Relaxed structures: KAgIn2S4

The amount of Cl in KAgIn2S4 was varied, by putting it in place of one S atom in cells of 32 and 8 atoms. In each cell the atoms and the lattice relaxed.

Cl substituting for S in KAgIn2S4 (I-4), 6.25% Cl, relaxed in PBE:
32
Lattice="-6.6112 -6.7056 0.0411 -6.621 6.7165 -0.0069 6.6452 0.034 -10.2068" pbc="T T T"
K -6.56 0.046 -10.159
S -1.906 -4.827 -8.72
S -4.759 -1.959 -8.747
S 1.99 -1.838 -8.693
S -1.846 1.991 -8.729
Ag -0.263 -2.907 -7.971
In -3.082 -0.151 -7.94
Ag 0.061 3.313 -7.858
In 3.349 0.051 -7.581
S -1.457 5.374 -6.56
S 1.513 1.383 -6.543
S -1.481 -1.378 -6.358
Cl -5.182 1.106 -6.441
K -3.395 3.292 -5.406
In 0.079 0.037 -5.025
K -3.402 -3.292 -4.947
In -6.802 -0.08 -4.831
S -1.355 1.603 -3.697
S -5.166 5.22 -3.624
S -8.044 1.578 -3.512
S -5.301 -1.43 -3.422
Ag -3.162 0.032 -2.594
In -6.581 3.426 -2.529
In -6.642 -3.341 -2.413
Ag -9.875 -0.075 -2.413
S -4.692 2.001 -1.653
S -1.828 -1.932 -1.493
S -4.765 -4.717 -1.423
S -8.384 -1.945 -1.215
K -6.461 0.134 -0.053
In -3.277 -3.321 0.006
In -3.359 3.287 -0.014

Cl substituting for S in KAgIn2S4 (I-4), 25% Cl, relaxed in PBE:
8
Lattice="7.3034 -0.563 0.0727 -0.5606 7.0078 -0.0556 -3.3125 -3.2676 4.1725" pbc="T T T"
K 0.01 -0.002 0.114
In 3.286 3.106 0.217
S 4.945 1.628 1.328
S 1.852 4.822 1.306
Ag -0.382 3.72 1.366
S -1.292 -1.428 2.717
In 3.921 -0.428 2.719
Cl 1.323 1.337 2.811
